Relaxed structures: ZrNbFe2P2

Shear strain was applied to ZrNbFe2P2 between [001] and [010]. The strain is the decrease of the right angle between them, in hundredths of a radian. Indices refer to the conventional cell of the ordered crystal (Pmn21). Only the atoms relaxed in the strained cells.

ZrNbFe2P2 (Pmn21), +1.5% shear strain between [001] and [010], relaxed in r2SCAN:
{"group": "Pm", "cell": {"a": 6.218, "b": 3.654, "c": 6.958, "beta": 90.86}, "sites": [["Fe", "1a", 0.356, 0, 0.0634], ["Fe", "1a", 0.8586, 0, 0.439], ["Fe", "1b", 0.1439, 0.5, 0.5632], ["Fe", "1b", 0.6412, 0.5, 0.9404], ["Nb", "1a", 0.9828, 0, 0.8188], ["Nb", "1b", 0.5165, 0.5, 0.318], ["P", "1a", 0.2233, 0, 0.3856], ["P", "1a", 0.7137, 0, 0.1113], ["P", "1b", 0.2765, 0.5, 0.8848], ["P", "1b", 0.7865, 0.5, 0.6096], ["Zr", "1a", 0.4866, 0, 0.6839], ["Zr", "1b", 0.0143, 0.5, 0.182]]}

ZrNbFe2P2 (Pmn21), +1.5% shear strain between [001] and [010], relaxed in PBEsol:
{"group": "Pm", "cell": {"a": 6.175, "b": 3.631, "c": 6.938, "beta": 90.86}, "sites": [["Fe", "1a", 0.3546, 0, 0.0628], ["Fe", "1a", 0.8576, 0, 0.4391], ["Fe", "1b", 0.1452, 0.5, 0.5625], ["Fe", "1b", 0.6423, 0.5, 0.9403], ["Nb", "1a", 0.9814, 0, 0.8199], ["Nb", "1b", 0.518, 0.5, 0.3192], ["P", "1a", 0.2237, 0, 0.3841], ["P", "1a", 0.7142, 0, 0.1131], ["P", "1b", 0.2762, 0.5, 0.8835], ["P", "1b", 0.7859, 0.5, 0.6118], ["Zr", "1a", 0.4848, 0, 0.6828], ["Zr", "1b", 0.016, 0.5, 0.1809]]}

ZrNbFe2P2 (Pmn21), +1.5% shear strain between [001] and [010], relaxed in HSE06:
{"group": "Pm", "cell": {"a": 6.196, "b": 3.644, "c": 6.874, "beta": 90.86}, "sites": [["Fe", "1a", 0.3595, 0, 0.0645], ["Fe", "1a", 0.8604, 0, 0.4382], ["Fe", "1b", 0.1406, 0.5, 0.5643], ["Fe", "1b", 0.6395, 0.5, 0.9394], ["Nb", "1a", 0.9851, 0, 0.816], ["Nb", "1b", 0.5142, 0.5, 0.3151], ["P", "1a", 0.2232, 0, 0.3878], ["P", "1a", 0.7148, 0, 0.1092], ["P", "1b", 0.2764, 0.5, 0.8871], ["P", "1b", 0.7854, 0.5, 0.6074], ["Zr", "1a", 0.4895, 0, 0.6863], ["Zr", "1b", 0.0114, 0.5, 0.1846]]}

ZrNbFe2P2 (Pmn21), +3% shear strain between [001] and [010], relaxed in r2SCAN:
{"group": "Pm", "cell": {"a": 6.219, "b": 3.654, "c": 6.958, "beta": 91.72}, "sites": [["Fe", "1a", 0.3559, 0, 0.0635], ["Fe", "1a", 0.8587, 0, 0.4384], ["Fe", "1b", 0.1439, 0.5, 0.5631], ["Fe", "1b", 0.6411, 0.5, 0.9411], ["Nb", "1a", 0.9825, 0, 0.8191], ["Nb", "1b", 0.5161, 0.5, 0.3175], ["P", "1a", 0.2233, 0, 0.3859], ["P", "1a", 0.7137, 0, 0.1122], ["P", "1b", 0.2764, 0.5, 0.8845], ["P", "1b", 0.7866, 0.5, 0.6087], ["Zr", "1a", 0.487, 0, 0.6849], ["Zr", "1b", 0.0148, 0.5, 0.1811]]}

ZrNbFe2P2 (Pmn21), +3% shear strain between [001] and [010], relaxed in PBEsol:
{"group": "Pm", "cell": {"a": 6.175, "b": 3.631, "c": 6.938, "beta": 91.72}, "sites": [["Fe", "1a", 0.3545, 0, 0.063], ["Fe", "1a", 0.8577, 0, 0.4386], ["Fe", "1b", 0.1452, 0.5, 0.5623], ["Fe", "1b", 0.6421, 0.5, 0.9409], ["Nb", "1a", 0.9811, 0, 0.8202], ["Nb", "1b", 0.5177, 0.5, 0.3187], ["P", "1a", 0.2238, 0, 0.3843], ["P", "1a", 0.7142, 0, 0.1138], ["P", "1b", 0.2761, 0.5, 0.8832], ["P", "1b", 0.7861, 0.5, 0.6112], ["Zr", "1a", 0.4852, 0, 0.6838], ["Zr", "1b", 0.0164, 0.5, 0.18]]}

ZrNbFe2P2 (Pmn21), +3% shear strain between [001] and [010], relaxed in HSE06:
{"group": "Pm", "cell": {"a": 6.196, "b": 3.644, "c": 6.875, "beta": 91.72}, "sites": [["Fe", "1a", 0.3596, 0, 0.0646], ["Fe", "1a", 0.8604, 0, 0.4377], ["Fe", "1b", 0.1407, 0.5, 0.5642], ["Fe", "1b", 0.6393, 0.5, 0.9401], ["Nb", "1a", 0.9848, 0, 0.8165], ["Nb", "1b", 0.5137, 0.5, 0.3145], ["P", "1a", 0.2231, 0, 0.3882], ["P", "1a", 0.7149, 0, 0.1101], ["P", "1b", 0.2762, 0.5, 0.8868], ["P", "1b", 0.7855, 0.5, 0.6064], ["Zr", "1a", 0.49, 0, 0.6872], ["Zr", "1b", 0.0118, 0.5, 0.1837]]}

ZrNbFe2P2 (Pmn21), +4.5% shear strain between [001] and [010], relaxed in r2SCAN:
{"group": "Pm", "cell": {"a": 6.22, "b": 3.654, "c": 6.959, "beta": 92.58}, "sites": [["Fe", "1a", 0.3558, 0, 0.0635], ["Fe", "1a", 0.8589, 0, 0.4379], ["Fe", "1b", 0.1438, 0.5, 0.5629], ["Fe", "1b", 0.6408, 0.5, 0.942], ["Nb", "1a", 0.9822, 0, 0.8193], ["Nb", "1b", 0.5157, 0.5, 0.3169], ["P", "1a", 0.2233, 0, 0.3862], ["P", "1a", 0.7138, 0, 0.1131], ["P", "1b", 0.2762, 0.5, 0.8841], ["P", "1b", 0.7867, 0.5, 0.6078], ["Zr", "1a", 0.4876, 0, 0.686], ["Zr", "1b", 0.0152, 0.5, 0.1802]]}

ZrNbFe2P2 (Pmn21), +4.5% shear strain between [001] and [010], relaxed in PBEsol:
{"group": "Pm", "cell": {"a": 6.176, "b": 3.631, "c": 6.939, "beta": 92.58}, "sites": [["Fe", "1a", 0.3544, 0, 0.0631], ["Fe", "1a", 0.8578, 0, 0.4382], ["Fe", "1b", 0.1452, 0.5, 0.5621], ["Fe", "1b", 0.6419, 0.5, 0.9416], ["Nb", "1a", 0.9808, 0, 0.8205], ["Nb", "1b", 0.5173, 0.5, 0.3182], ["P", "1a", 0.2238, 0, 0.3845], ["P", "1a", 0.7143, 0, 0.1145], ["P", "1b", 0.2759, 0.5, 0.8829], ["P", "1b", 0.7862, 0.5, 0.6105], ["Zr", "1a", 0.4857, 0, 0.6848], ["Zr", "1b", 0.0167, 0.5, 0.1791]]}

ZrNbFe2P2 (Pmn21), +4.5% shear strain between [001] and [010], relaxed in HSE06:
{"group": "Pm", "cell": {"a": 6.197, "b": 3.644, "c": 6.876, "beta": 92.58}, "sites": [["Fe", "1a", 0.3596, 0, 0.0646], ["Fe", "1a", 0.8605, 0, 0.4372], ["Fe", "1b", 0.1408, 0.5, 0.564], ["Fe", "1b", 0.639, 0.5, 0.9409], ["Nb", "1a", 0.9845, 0, 0.8168], ["Nb", "1b", 0.5133, 0.5, 0.3139], ["P", "1a", 0.223, 0, 0.3886], ["P", "1a", 0.715, 0, 0.1111], ["P", "1b", 0.276, 0.5, 0.8864], ["P", "1b", 0.7857, 0.5, 0.6055], ["Zr", "1a", 0.4905, 0, 0.6882], ["Zr", "1b", 0.0122, 0.5, 0.183]]}
